Orthorhombic NbZrV2Si4 from first principles

This crystal was derived from HfZrTi2Si4 (Pmm2; itself made from TiSi by substitution) by replacing Ti by V, then replacing Hf by Nb.

Method
r2SCAN: meta-GGA DFT (VASP), gave the structure
PBEsol: plane-wave DFT (VASP), relaxed for itself
PET-OMat-S: machine-learned potential, relaxed for itself
TPSS: meta-GGA DFT (VASP), at the r2SCAN geometry

Computing times, on virtual CPUs of a shared server
Method | k-points | One run
r2SCAN (VASP) | 10×5×7 | not given
r2SCAN (GPAW) | 10×5×7 | 5.2 min on 4 CPUs
PBEsol (VASP) | 10×5×7 | not given
TPSS (VASP) | 10×5×7 | not given
PET-OMat-S | n/a | under 1 s on 1 CPU
One run is the wall time to compute the 8-atom cell from scratch, at fixed geometry with those k-points, plus any analysis of its bands, orbitals and charges, which differs between methods.

A machine-learned potential finds that this structure, once disturbed, distorts and gains at least 126 meV per atom. The density of states is a broadened average over interpolated bands, and can be 20% or more from the value at the Fermi level itself.

Structure
data_NbZrV2Si4
_symmetry_space_group_name_H-M 'Pmm2'
_symmetry_Int_Tables_number 25
_cell_length_a 3.548
_cell_length_b 7.199
_cell_length_c 4.741
_cell_angle_alpha 90
_cell_angle_beta 90
_cell_angle_gamma 90
loop_
_atom_site_label
_atom_site_fract_x
_atom_site_fract_y
_atom_site_fract_z
Si1 0 0.245 0.6165
Si2 0.5 0.2681 0.9793
V1 0 0.5 0.9939
V2 0.5 0 0.6185
Zr1 0 0 0.1259
Nb1 0.5 0.5 0.4762

Properties
Property | Method and value
Formation energy (eV/atom) | r2SCAN gives −0.350, PBEsol gives −0.409, PET-OMat-S gives −0.357
Volume per atom (Å³) | r2SCAN gives 15.14, PBEsol gives 14.84, PET-OMat-S gives 15.30
Density of states at E_F (states/eV per atom) | r2SCAN gives 0.61, PBEsol gives 0.70, TPSS gives 0.68

It has no band gap in r2SCAN, and the states at the Fermi level are mainly V d.

Stability
At 0 K, PET-OMat-S finds it unstable against strain.